Relaxed structures: In2PAs

In In2PAs, one In atom in 14 (next to 3 As and 1 P) was replaced by Mg, Zn or Ga. All runs used one cell of 28 atoms, in which the atoms and the lattice relaxed.

Mg substituting for In (next to 3 As and 1 P) in In2PAs (R3m), 1 in 14, relaxed in r2SCAN (VASP):
{"group": "R3", "cell": {"a": 11.179, "c": 20.899}, "sites": [["As", "3a", 0, 0, 0.162], ["As", "9b", 0.0462, 0.814, 0.8282], ["As", "9b", 0.1415, 0.4276, 0.1611], ["In", "3a", 0, 0, 0.2888], ["In", "9b", 0.0472, 0.8065, 0.4503], ["In", "9b", 0.0481, 0.8088, 0.9538], ["In", "9b", 0.1443, 0.4311, 0.2877], ["In", "9b", 0.1449, 0.4263, 0.7831], ["Mg", "3a", 0, 0, 0.7802], ["P", "3a", 0, 0, 0.6605], ["P", "9b", 0.0487, 0.8099, 0.3279], ["P", "9b", 0.1433, 0.4286, 0.6607]]}

Mg substituting for In (next to 3 As and 1 P) in In2PAs (R3m), 1 in 14, relaxed in PBEsol (VASP):
{"group": "R3", "cell": {"a": 11.132, "c": 20.841}, "sites": [["As", "3a", 0, 0, 0.4479], ["As", "9b", 0.0461, 0.8143, 0.1143], ["As", "9b", 0.1412, 0.4273, 0.4467], ["In", "3a", 0, 0, 0.5747], ["In", "9b", 0.0472, 0.8064, 0.7361], ["In", "9b", 0.0482, 0.8087, 0.2398], ["In", "9b", 0.1439, 0.4307, 0.5732], ["In", "9b", 0.1453, 0.4263, 0.0687], ["Mg", "3a", 0, 0, 0.065], ["P", "3a", 0, 0, 0.9454], ["P", "9b", 0.0489, 0.81, 0.6137], ["P", "9b", 0.1433, 0.4286, 0.9465]]}

Zn substituting for In (next to 3 As and 1 P) in In2PAs (R3m), 1 in 14, relaxed in r2SCAN (VASP):
{"group": "R3", "cell": {"a": 11.137, "c": 20.789}, "sites": [["As", "3a", 0, 0, 0.4473], ["As", "9b", 0.0438, 0.8214, 0.1118], ["As", "9b", 0.1436, 0.4283, 0.4475], ["In", "3a", 0, 0, 0.5741], ["In", "9b", 0.0474, 0.8103, 0.2383], ["In", "9b", 0.0493, 0.8064, 0.7356], ["In", "9b", 0.1438, 0.424, 0.0694], ["In", "9b", 0.1457, 0.4327, 0.5748], ["P", "3a", 0, 0, 0.9523], ["P", "9b", 0.0473, 0.8084, 0.6127], ["P", "9b", 0.1428, 0.4285, 0.9467], ["Zn", "3a", 0, 0, 0.0657]]}

Zn substituting for In (next to 3 As and 1 P) in In2PAs (R3m), 1 in 14, relaxed in PBEsol (VASP):
{"group": "R3", "cell": {"a": 11.089, "c": 20.719}, "sites": [["As", "3a", 0, 0, 0.8383], ["As", "9b", 0.0486, 0.2384, 0.5048], ["As", "9b", 0.1556, 0.7101, 0.8405], ["In", "3a", 0, 0, 0.7114], ["In", "9b", 0.0462, 0.234, 0.3776], ["In", "9b", 0.0536, 0.2428, 0.883], ["In", "9b", 0.1395, 0.7159, 0.2169], ["In", "9b", 0.1436, 0.714, 0.714], ["P", "3a", 0, 0, 0.3334], ["P", "9b", 0.0477, 0.2381, 0.0056], ["P", "9b", 0.1417, 0.7141, 0.3397], ["Zn", "3a", 0, 0, 0.2205]]}

Ga substituting for In (next to 3 As and 1 P) in In2PAs (R3m), 1 in 14, relaxed in r2SCAN (VASP):
{"group": "R3", "cell": {"a": 11.178, "c": 20.698}, "sites": [["As", "3a", 0, 0, 0.4463], ["As", "9b", 0.0443, 0.8196, 0.111], ["As", "9b", 0.1456, 0.4289, 0.4476], ["Ga", "3a", 0, 0, 0.0688], ["In", "3a", 0, 0, 0.5733], ["In", "9b", 0.0468, 0.8112, 0.2389], ["In", "9b", 0.0506, 0.8093, 0.7353], ["In", "9b", 0.142, 0.4253, 0.0698], ["In", "9b", 0.1448, 0.4305, 0.5752], ["P", "3a", 0, 0, 0.9533], ["P", "9b", 0.0461, 0.8079, 0.6119], ["P", "9b", 0.1423, 0.4283, 0.9464]]}

Ga substituting for In (next to 3 As and 1 P) in In2PAs (R3m), 1 in 14, relaxed in PBEsol (VASP):
{"group": "R3", "cell": {"a": 11.134, "c": 20.618}, "sites": [["As", "3a", 0, 0, 0.8394], ["As", "9b", 0.05, 0.2377, 0.5048], ["As", "9b", 0.1528, 0.7109, 0.8413], ["Ga", "3a", 0, 0, 0.217], ["In", "3a", 0, 0, 0.7123], ["In", "9b", 0.0475, 0.2361, 0.3771], ["In", "9b", 0.0501, 0.2414, 0.8826], ["In", "9b", 0.1426, 0.7172, 0.2172], ["In", "9b", 0.1444, 0.7134, 0.7133], ["P", "3a", 0, 0, 0.3326], ["P", "9b", 0.0473, 0.2384, 0.0059], ["P", "9b", 0.1412, 0.7128, 0.3406]]}
